Crystal record: Sc2InB2N5 (Immm)

This crystal was built from Sc2InAl2N5 (Immm; itself made from ScN by substitution) by replacing Al by B.

The geometry is from r2SCAN (VASP, 520 eV cutoff) under symmetry constraints. Values from PBEsol (VASP) and the machine-learned potential PET-MAD-S 1.6 follow a separate relaxation.

Computing times, on virtual CPUs of a shared server
Method | k-points | One run
r2SCAN (VASP) | 10×10×10 | 2.4 min on 6 CPUs
PBEsol (VASP) | 10×10×10 | 3.6 min on 2 CPUs
r2SCAN+rVV10 (VASP) | 10×10×10 | 11 min on 4 CPUs
PET-MAD-S 1.6 | n/a | under 1 s on 1 CPU
One run is the wall time to compute the 10-atom cell from scratch, at fixed geometry with those k-points, plus any analysis of its bands, orbitals and charges, which differs between methods.

A machine-learned potential finds that this structure, once disturbed, distorts and gains at least 838 meV per atom. The density of states is a broadened average over interpolated bands, and can be 20% or more from the value at the Fermi level itself.

The crystal is orthorhombic (Immm). Its primitive cell in POSCAR format:
Sc2InB2N5
1.0
-2.8795 0 0
0 0 -4.5611
1.4397 -7.643 2.2806
N B Sc In
5 2 2 1
Direct
0.8926 0.3926 0.7852
0.3214 0.8214 0.6427
0.6786 0.1786 0.3573
0.1074 0.6074 0.2148
0.5 0 0
0.8788 0.8788 0.7575
0.1212 0.1212 0.2425
0.3047 0.3047 0.6093
0.6953 0.6953 0.3907
0.5 0.5 0

Formation energy (eV/atom): r2SCAN gives −0.152, PBEsol gives −0.164, PET-MAD-S 1.6 gives −0.163
Volume per atom (Å³): r2SCAN gives 10.04, PBEsol gives 9.82, PET-MAD-S 1.6 gives 10.07
Density of states at E_F (states/eV per atom): r2SCAN gives 0.09, PBEsol gives 0.12

It has no band gap in r2SCAN, and the states at the Fermi level are mainly N p and Sc d.

At 0 K, PET-MAD-S 1.6 finds it unstable, with imaginary vibration at the zone centre (down to 614i cm⁻¹).